Orthorhombic BaAlIn2Ge from first principles

BaAlIn2Ge was modelled from BaMgIn2Ge (Imm2) by replacing Mg by Al.

We optimised the atoms and lattice with plane-wave PBEsol in our DFT code, keeping the symmetry. For comparison we relaxed it with the hybrid HSE06 (our DFT code).

Computing times, on virtual CPUs of a shared AMD EPYC server
Method | k-points | One run
PBEsol (our DFT code) | 8×8×8 | 52 s on 1 CPU
r2SCAN (our DFT code) | 8×8×8 | 94 s on 1 CPU
HSE12s (our DFT code) | 7×7×7 | 1.7 min on 4 CPUs
HSE06 (our DFT code) | 7×7×7 | 2 min on 4 CPUs
One run is the wall time to compute the 5-atom cell from scratch, at fixed geometry with those k-points, plus any analysis of its bands, orbitals and charges, which differs between methods.

The plasma energy is the unscreened one, from the bands' slopes on the Fermi surface, which was sampled on a fine grid of its own, and not on the k-mesh. It is not the plasmon's energy, which is shifted by transitions between bands. Among metals that have been measured, Drude fits to optical data mostly come within 10% of such values for simple and noble metals. They are up to about 40% lower for transition metals and their compounds, and lower still for strongly correlated ones. The mean over directions is a root mean square. The resistivity is only the part that phonons cause in a perfect, ordered crystal, by the Boltzmann equation with harmonic phonons and no thermal expansion. In tests, half of 74 compounds measured 1.1 to 2 times r2SCAN's value, or 1.2 to 2.1 times PBEsol's, in part from their defects. A quarter measured more, carbides often several times as much, and a few about a third less than was computed. The mean over directions is the inverse of the mean conductivity, and is near a polycrystal's value. HSE06 tends to make a metal's bands too wide and its moments too large, so a GGA is often nearer to measurement.

Method | Formation energy (eV/atom) | Volume per atom (Å³) | Resistivity from phonons at 300 K (mean over directions), in μΩ cm | Drude plasma energy (mean over directions), in eV
PBEsol | −0.317 | 26.03 | 35.2 | 4.26
HSE06 | −0.319 | 26.84 | n/a | n/a

It has no band gap in PBEsol. It has none in HSE12s or HSE06 either. r2SCAN-L in the program VASP has no result, as it failed a test of convergence.

At 0 K, PBEsol finds no imaginary vibration in a supercell of 135 atoms.

The crystal is orthorhombic, Imm2 (No. 44), with a = 4.825 Å, b = 4.950 Å, c = 10.897 Å. Its sites are Al 2b (1/2, 0, 0.2601); Ge 2a (0, 0, 0.3765); In 2a (0, 0, 0.6241), 2b (0, 1/2, 0.2624); Ba 2a (0, 0, 0.0034).